Relaxed structures: Y2ReO5

In Y2ReO5, every Y atom was replaced by Sc or La. Each began in the structure of Y2ReO5, and the atoms and the lattice relaxed within its symmetry.

Y2ReO5 (P4/n), relaxed in PBEsol:
{"group": "P4/n", "origin": 2, "cell": {"a": 8.435, "c": 5.593}, "sites": [["O", "2a", 0.25, 0.75, 0], ["O", "2b", 0.25, 0.75, 0.5], ["O", "8g", 0.0467, 0.3436, 0.6041], ["O", "8g", 0.0474, 0.1541, 0.0965], ["Re", "2c", 0.25, 0.25, 0.147], ["Re", "2c", 0.25, 0.25, 0.5456], ["Y", "8g", 0.1008, 0.8911, 0.2499]]}

Sc2ReO5 (P4/n), held on the lattice of Y2ReO5, relaxed in PBEsol:
{"group": "P4/n", "origin": 2, "cell": {"a": 8.435, "c": 5.593}, "sites": [["O", "2a", 0.25, 0.75, 0], ["O", "2b", 0.25, 0.75, 0.5], ["O", "8g", 0.0414, 0.3417, 0.5568], ["O", "8g", 0.0546, 0.1463, 0.0388], ["Re", "2c", 0.25, 0.25, 0.1008], ["Re", "2c", 0.25, 0.25, 0.5018], ["Sc", "8g", 0.0925, 0.8684, 0.2602]]}
